Relaxed structures: Pb2HfTiO6

One point defect at a time was put into Pb2HfTiO6: O vacancy (site 2 of 4); O vacancy (site 4 of 4); Pb interstitial. The perfect cell has 30 atoms. Its lattice was held, and the atoms relaxed.

Pb2HfTiO6 (Cm), relaxed in r2SCAN+rVV10:
{"group": "Cm", "cell": {"a": 5.886, "b": 5.755, "c": 7.929, "beta": 90.06}, "sites": [["Hf", "2a", 0.0025, 0.5, 0.7468], ["O", "2a", 0.4602, 0, 0.4861], ["O", "2a", 0.4605, 0, 0.0088], ["O", "4b", 0.2174, 0.249, 0.248], ["O", "4b", 0.2248, 0.2366, 0.7488], ["Pb", "2a", 0.054, 0, 0.4856], ["Pb", "2a", 0.0541, 0, 0.0035], ["Ti", "2a", 0.0266, 0.5, 0.2468]]}

A neutral O vacancy (site 2 of 4) in Pb2HfTiO6 (Cm), 30-atom cell, relaxed in r2SCAN:
29
Lattice="-5.9299 0 -0.0156 -0.0118 0 7.9505 2.965 8.6602 0.0078" pbc="T T T"
O -2.723 0 0.047
Pb -3.274 2.967 0.017
Pb -0.309 5.693 0.025
Pb -0.301 0 0.085
O 0.268 2.778 0.068
O -2.697 5.882 0.06
Ti -3.113 0 1.93
O -1.305 1.447 1.94
O -4.236 4.338 1.87
O -1.271 4.322 1.878
O 1.66 7.213 1.948
O -4.224 1.427 2.038
Ti -0.16 2.882 1.959
Ti -3.125 5.778 1.951
O -1.259 7.233 2.046
Pb -0.533 0 3.878
Pb -3.294 2.789 3.861
O 0.224 2.944 3.861
O -2.741 5.717 3.853
Pb -0.329 5.871 3.868
O -4.287 1.51 5.847
O -1.365 1.383 5.929
Hf -0.015 2.881 5.926
Hf -2.979 5.779 5.918
O -1.322 7.15 5.855
O 1.599 7.277 5.937
Hf -2.987 0 6.007
O -4.307 4.269 6.057
O -1.342 4.391 6.065

A neutral O vacancy (site 2 of 4) in Pb2HfTiO6 (Cm), 30-atom cell, relaxed in PBEsol:
29
Lattice="-5.9013 0 -0.0153 -0.012 0 7.9196 2.9506 8.6206 0.0076" pbc="T T T"
O -2.715 0 0.048
Pb -3.242 2.946 0.022
Pb -0.292 5.674 0.029
Pb -0.277 0 0.089
O 0.26 2.723 0.068
O -2.69 5.898 0.06
O -4.237 4.319 1.843
Ti -3.093 0 1.924
Ti -0.163 2.869 1.949
O -1.286 4.302 1.85
Ti -3.114 5.752 1.942
O -4.216 1.417 2.036
O -1.318 1.434 1.95
O -1.265 7.203 2.044
O 1.632 7.187 1.958
Pb -3.253 2.763 3.845
O 0.218 2.944 3.844
O -2.732 5.676 3.836
Pb -0.486 0 3.867
Pb -0.303 5.858 3.853
O -4.267 1.505 5.809
O -1.316 7.115 5.816
O -1.36 1.374 5.888
Hf -0.011 2.871 5.903
Hf -2.961 5.75 5.895
O 1.59 7.247 5.895
Hf -2.967 0 5.976
O -4.298 4.255 6.063
O -1.348 4.366 6.071

A neutral O vacancy (site 2 of 4) in Pb2HfTiO6 (Cm), 30-atom cell, relaxed in r2SCAN+rVV10:
29
Lattice="-5.8859 0 -0.0154 -0.0119 0 7.9292 2.9429 8.6331 0.0077" pbc="T T T"
O -2.712 0 0.048
Pb -3.227 2.951 0.019
Pb -0.285 5.683 0.027
Pb -0.282 0 0.09
O 0.263 2.747 0.067
O -2.68 5.887 0.059
Ti -3.088 0 1.934
O -1.307 1.439 1.942
O -4.22 4.32 1.851
O -1.277 4.313 1.859
Ti -3.096 5.758 1.944
O -4.207 1.426 2.041
Ti -0.153 2.875 1.952
O -1.264 7.207 2.049
O 1.635 7.194 1.95
O 0.216 2.95 3.85
O -2.727 5.684 3.842
Pb -0.5 0 3.869
Pb -3.246 2.78 3.851
Pb -0.303 5.853 3.859
O -4.26 1.508 5.816
O -1.317 7.125 5.824
O -1.361 1.378 5.903
Hf -0.014 2.873 5.911
Hf -2.957 5.76 5.903
O 1.582 7.255 5.911
Hf -2.966 0 5.983
O -4.283 4.256 6.059
O -1.34 4.377 6.067

A neutral O vacancy (site 4 of 4) in Pb2HfTiO6 (Cm), 30-atom cell, relaxed in r2SCAN:
29
Lattice="-5.9299 0 -0.0156 -0.0118 0 7.9505 2.965 8.6602 0.0078" pbc="T T T"
Pb -0.528 0 0.046
Pb -3.289 2.79 0.045
O 0.23 2.944 0.07
O -2.735 5.716 0.062
Pb -0.324 5.871 0.053
O -4.222 1.428 1.869
O -1.257 7.233 1.877
Ti -3.113 0 1.983
O -1.303 1.446 1.986
Ti -0.16 2.883 1.97
O -4.238 4.338 2.038
O -1.273 4.322 2.046
Ti -3.125 5.777 1.962
O 1.662 7.214 1.994
Pb -0.304 0 3.835
O -2.729 0 3.868
O 0.263 2.779 3.864
Pb -3.28 2.967 3.891
Pb -0.315 5.693 3.898
O -2.702 5.881 3.856
O -4.307 4.269 5.803
O -1.342 4.392 5.811
Hf -2.987 0 5.857
O -1.367 1.383 5.947
Hf -2.98 5.779 5.945
O -4.287 1.51 6.011
Hf -0.015 2.881 5.953
O -1.322 7.15 6.019
O 1.598 7.277 5.955

A neutral O vacancy (site 4 of 4) in Pb2HfTiO6 (Cm), 30-atom cell, relaxed in PBEsol:
29
Lattice="-5.9013 0 -0.0153 -0.012 0 7.9196 2.9506 8.6206 0.0076" pbc="T T T"
Pb -0.48 0 0.042
Pb -3.248 2.762 0.046
O 0.224 2.945 0.072
O -2.726 5.676 0.064
Pb -0.297 5.858 0.054
O -4.215 1.417 1.857
O -1.264 7.203 1.864
Ti -3.092 0 1.974
O -1.317 1.433 1.959
Ti -0.163 2.87 1.964
Ti -3.113 5.751 1.956
O 1.634 7.187 1.967
O -4.238 4.319 2.051
O -1.287 4.301 2.059
Pb -0.281 0 3.818
O 0.254 2.723 3.848
O -2.697 5.898 3.84
O -2.72 0 3.852
Pb -3.248 2.946 3.872
Pb -0.298 5.674 3.879
Hf -2.967 0 5.841
O -4.297 4.254 5.75
O -1.347 4.367 5.758
O -1.362 1.374 5.943
Hf -0.011 2.871 5.931
Hf -2.962 5.75 5.923
O -4.268 1.505 6.004
O -1.317 7.116 6.011
O 1.589 7.246 5.951

A neutral O vacancy (site 4 of 4) in Pb2HfTiO6 (Cm), 30-atom cell, relaxed in r2SCAN+rVV10:
29
Lattice="-5.8859 0 -0.0154 -0.0119 0 7.9292 2.9429 8.6331 0.0077" pbc="T T T"
Pb -0.495 0 0.044
Pb -3.241 2.78 0.045
O 0.222 2.95 0.071
O -2.721 5.683 0.063
Pb -0.298 5.853 0.053
O -4.206 1.426 1.856
O -1.263 7.207 1.864
Ti -3.088 0 1.968
O -1.306 1.438 1.972
Ti -0.153 2.876 1.966
O -4.22 4.32 2.047
Ti -3.096 5.757 1.958
O 1.637 7.195 1.98
O -1.278 4.313 2.055
Pb -0.286 0 3.821
O -2.686 5.886 3.846
O -2.718 0 3.857
O 0.257 2.747 3.854
Pb -3.233 2.951 3.879
Pb -0.29 5.682 3.887
Hf -2.966 0 5.848
O -4.282 4.255 5.769
O -1.34 4.378 5.777
O -1.363 1.378 5.941
Hf -0.014 2.873 5.937
Hf -2.957 5.76 5.929
O 1.58 7.255 5.949
O -4.261 1.508 6.01
O -1.318 7.125 6.018

A neutral Pb interstitial in Pb2HfTiO6 (Cm), 30-atom cell, relaxed in r2SCAN (doubtful: the cell, or its vacuum, may be too small for this result):
31
Lattice="-5.9299 0 -0.0156 -0.0118 0 7.9505 2.965 8.6602 0.0078" pbc="T T T"
O -2.971 0 0.186
Pb -3.068 2.902 0.233
O 0.212 3.17 0.167
O -2.753 5.49 0.159
Pb -0.103 5.758 0.24
O -4.65 1.421 1.885
O -1.685 7.239 1.893
Ti -3.565 0 2.013
O -1.658 2.177 2.053
Ti -0.043 3.054 2.128
Ti -3.008 5.606 2.121
O 1.307 6.484 2.061
Pb -0.906 0 2.195
O -3.945 3.999 2.198
O -0.98 4.661 2.205
O -3.107 0 3.948
O 0.259 2.763 3.995
O -2.706 5.897 3.987
Pb -3.046 2.856 4.069
Pb -0.081 5.804 4.077
Pb -5.557 0 4.643
O -1.449 4.242 5.839
O -4.414 4.418 5.831
Hf -2.789 0 6.101
O -1.271 1.385 6.114
O -4.163 1.624 6.141
Hf 0.081 2.992 6.07
Hf -2.884 5.668 6.063
O -1.198 7.037 6.149
O 1.694 7.276 6.122
Pb -5.683 0 7.537

A neutral Pb interstitial in Pb2HfTiO6 (Cm), 30-atom cell, relaxed in PBEsol (doubtful: the cell, or its vacuum, may be too small for this result):
31
Lattice="-5.9013 0 -0.0153 -0.012 0 7.9196 2.9506 8.6206 0.0076" pbc="T T T"
O -2.926 0 0.191
Pb -3.053 2.888 0.235
O 0.199 3.175 0.166
O -2.752 5.446 0.158
Pb -0.102 5.733 0.243
O -4.635 1.413 1.836
O -1.685 7.207 1.843
Ti -3.547 0 1.998
O -1.669 2.162 2.047
Ti -0.042 3.04 2.13
Ti -2.993 5.581 2.122
O 1.282 6.459 2.054
Pb -0.902 0 2.205
O -3.955 3.986 2.213
O -1.004 4.634 2.221
O -3.084 0 3.924
O 0.262 2.69 3.977
O -2.689 5.931 3.969
Pb -3.016 2.833 4.064
Pb -0.065 5.787 4.072
Pb -5.51 0 4.629
O -1.454 4.211 5.768
O 1.496 4.41 5.776
Hf 0.083 2.975 6.047
Hf -2.868 5.646 6.039
Hf -2.772 0 6.081
O -1.26 1.379 6.091
O -4.13 1.631 6.143
O 1.69 7.242 6.099
O -1.179 6.989 6.15
Pb -5.643 0 7.529

A neutral Pb interstitial in Pb2HfTiO6 (Cm), 30-atom cell, relaxed in r2SCAN+rVV10 (doubtful: the cell, or its vacuum, may be too small for this result):
31
Lattice="-5.8859 0 -0.0154 -0.0119 0 7.9292 2.9429 8.6331 0.0077" pbc="T T T"
O -2.928 0 0.185
Pb -3.027 2.891 0.229
O 0.19 3.159 0.168
O -2.753 5.474 0.16
Pb -0.084 5.742 0.237
O -4.609 1.417 1.864
O -1.666 7.216 1.872
Ti -3.516 0 2.004
O -1.665 2.152 2.047
Ti -0.039 3.044 2.128
Ti -2.982 5.589 2.12
O 1.278 6.481 2.055
Pb -0.872 0 2.197
O -3.949 3.996 2.205
O -1.006 4.637 2.212
O -3.068 0 3.936
O 0.243 2.716 3.984
O -2.7 5.917 3.976
Pb -2.999 2.841 4.059
Pb -0.056 5.793 4.066
Pb -5.512 0 4.637
O -1.469 4.204 5.8
O 1.474 4.43 5.808
Hf -2.862 5.652 6.048
Hf -2.776 0 6.082
O -1.259 1.376 6.101
O -4.114 1.646 6.137
Hf 0.081 2.981 6.055
O -1.171 6.987 6.145
O 1.684 7.258 6.108
Pb -5.64 0 7.523
